Relaxed structures: CaNiO3

In CaNiO3, every Ni atom was replaced by Pd or Pt. Each began in the structure of CaNiO3, and the atoms and the lattice relaxed within its symmetry.

CaNiO3 (P63mc), unstable to distortion according to a learned potential, relaxed in HSE06:
{"group": "P6_3mc", "cell": {"a": 5.233, "c": 4.781}, "sites": [["Ca", "2b", "1/3", "2/3", 0.0809], ["Ni", "2a", 0, 0, 0.2021], ["O", "6c", 0.1543, 0.3086, 0.4473]]}

CaNiO3 (P63mc), unstable to distortion according to a learned potential, relaxed in PBEsol:
{"group": "P6_3mc", "cell": {"a": 5.163, "c": 4.805}, "sites": [["Ca", "2b", "1/3", "2/3", 0.072], ["Ni", "2a", 0, 0, 0.2036], ["O", "6c", 0.1578, 0.3156, 0.4498]]}

CaNiO3 (P63mc), unstable to distortion according to a learned potential, relaxed in r2SCAN:
{"group": "P6_3mc", "cell": {"a": 5.204, "c": 4.785}, "sites": [["Ca", "2b", "1/3", "2/3", 0.0705], ["Ni", "2a", 0, 0, 0.2041], ["O", "6c", 0.1568, 0.3136, 0.4501]]}

CaNiO3 (P63mc), unstable to distortion according to a learned potential, relaxed in r2SCAN+rVV10:
{"group": "P6_3mc", "cell": {"a": 5.169, "c": 4.763}, "sites": [["Ca", "2b", "1/3", "2/3", 0.0628], ["Ni", "2a", 0, 0, 0.2058], ["O", "6c", 0.1579, 0.3159, 0.4521]]}

CaPdO3 (P63mc), unstable to distortion according to a learned potential, relaxed in PBEsol:
{"group": "P6_3mc", "cell": {"a": 5.368, "c": 5.321}, "sites": [["Ca", "2b", "1/3", "2/3", 0.126], ["O", "6c", 0.1596, 0.3192, 0.4362], ["Pd", "2a", 0, 0, 0.1904]]}

CaPdO3 (P63mc), unstable to distortion according to a learned potential, relaxed in r2SCAN:
{"group": "P6_3mc", "cell": {"a": 5.404, "c": 5.312}, "sites": [["Ca", "2b", "1/3", "2/3", 0.1226], ["O", "6c", 0.1595, 0.3191, 0.4369], ["Pd", "2a", 0, 0, 0.1916]]}

CaPdO3 (P63mc), unstable to distortion according to a learned potential, relaxed in r2SCAN+rVV10:
{"group": "P6_3mc", "cell": {"a": 5.346, "c": 5.291}, "sites": [["Ca", "2b", "1/3", "2/3", 0.1123], ["O", "6c", 0.1613, 0.3226, 0.4395], ["Pd", "2a", 0, 0, 0.1941]]}

CaPtO3 (P63mc), unstable to distortion according to a learned potential, relaxed in PBEsol:
{"group": "P6_3mc", "cell": {"a": 5.414, "c": 5.55}, "sites": [["Ca", "2b", "1/3", "2/3", 0.1534], ["O", "6c", 0.1557, 0.3114, 0.4297], ["Pt", "2a", 0, 0, 0.1823]]}

CaPtO3 (P63mc), unstable to distortion according to a learned potential, relaxed in r2SCAN:
{"group": "P6_3mc", "cell": {"a": 5.44, "c": 5.534}, "sites": [["Ca", "2b", "1/3", "2/3", 0.1482], ["O", "6c", 0.156, 0.312, 0.431], ["Pt", "2a", 0, 0, 0.1838]]}

CaPtO3 (P63mc), unstable to distortion according to a learned potential, relaxed in r2SCAN+rVV10:
{"group": "P6_3mc", "cell": {"a": 5.37, "c": 5.515}, "sites": [["Ca", "2b", "1/3", "2/3", 0.1364], ["O", "6c", 0.1581, 0.3162, 0.4339], ["Pt", "2a", 0, 0, 0.1868]]}

CaPdO3 (P63mc), held on the lattice of CaNiO3, relaxed in HSE06:
{"group": "P6_3mc", "cell": {"a": 5.235, "c": 4.781}, "sites": [["Ca", "2b", "1/3", "2/3", 0.0598], ["O", "6c", 0.1689, 0.3378, 0.4531], ["Pd", "2a", 0, 0, 0.2059]]}

CaPdO3 (P63mc), held on the lattice of CaNiO3, relaxed in PBEsol:
{"group": "P6_3mc", "cell": {"a": 5.163, "c": 4.805}, "sites": [["Ca", "2b", "1/3", "2/3", 0.0501], ["O", "6c", 0.1726, 0.3452, 0.4556], ["Pd", "2a", 0, 0, 0.2079]]}

CaPdO3 (P63mc), held on the lattice of CaNiO3, relaxed in r2SCAN:
{"group": "P6_3mc", "cell": {"a": 5.204, "c": 4.785}, "sites": [["Ca", "2b", "1/3", "2/3", 0.0467], ["O", "6c", 0.1721, 0.3443, 0.4565], ["Pd", "2a", 0, 0, 0.2088]]}

CaPdO3 (P63mc), held on the lattice of CaNiO3, relaxed in r2SCAN+rVV10:
{"group": "P6_3mc", "cell": {"a": 5.169, "c": 4.763}, "sites": [["Ca", "2b", "1/3", "2/3", 0.0369], ["O", "6c", 0.1734, 0.3468, 0.459], ["Pd", "2a", 0, 0, 0.211]]}
